Relaxed structures: HfZrAs3Se

Biaxial strain was applied to HfZrAs3Se in the (110) plane. Positive strain is tensile. Indices refer to the conventional cell of the ordered crystal (P4mm). The atoms and the rest of the lattice relaxed, so that the only stress is the imposed one.

HfZrAs3Se (P4mm), +1% biaxial strain in the (110) plane, relaxed in LDA:
{"group": "Cmm2", "cell": {"a": 5.251, "b": 5.33, "c": 7.986}, "sites": [["As", "2b", 0, 0.5, 0.6188], ["As", "4c", 0.25, 0.25, 0.0021], ["Hf", "2b", 0, 0.5, 0.264], ["Se", "2a", 0, 0, 0.3786], ["Zr", "2a", 0, 0, 0.7344]]}

HfZrAs3Se (P4mm), +2% biaxial strain in the (110) plane, relaxed in LDA:
{"group": "Cmm2", "cell": {"a": 5.225, "b": 5.383, "c": 8.065}, "sites": [["As", "2b", 0, 0.5, 0.6186], ["As", "4c", 0.25, 0.25, 0.0022], ["Hf", "2b", 0, 0.5, 0.2636], ["Se", "2a", 0, 0, 0.3786], ["Zr", "2a", 0, 0, 0.7347]]}

HfZrAs3Se (P4mm), +3% biaxial strain in the (110) plane, relaxed in LDA:
{"group": "Cmm2", "cell": {"a": 5.201, "b": 5.436, "c": 8.144}, "sites": [["As", "2b", 0, 0.5, 0.6185], ["As", "4c", 0.25, 0.25, 0.0024], ["Hf", "2b", 0, 0.5, 0.263], ["Se", "2a", 0, 0, 0.3785], ["Zr", "2a", 0, 0, 0.7352]]}

HfZrAs3Se (P4mm), +3% biaxial strain in the (110) plane, other dimensions held, relaxed in LDA:
{"group": "Cmm2", "cell": {"a": 5.278, "b": 5.436, "c": 8.144}, "sites": [["As", "2b", 0, 0.5, 0.6189], ["As", "4c", 0.25, 0.25, 0.0025], ["Hf", "2b", 0, 0.5, 0.2632], ["Se", "2a", 0, 0, 0.3779], ["Zr", "2a", 0, 0, 0.7349]]}
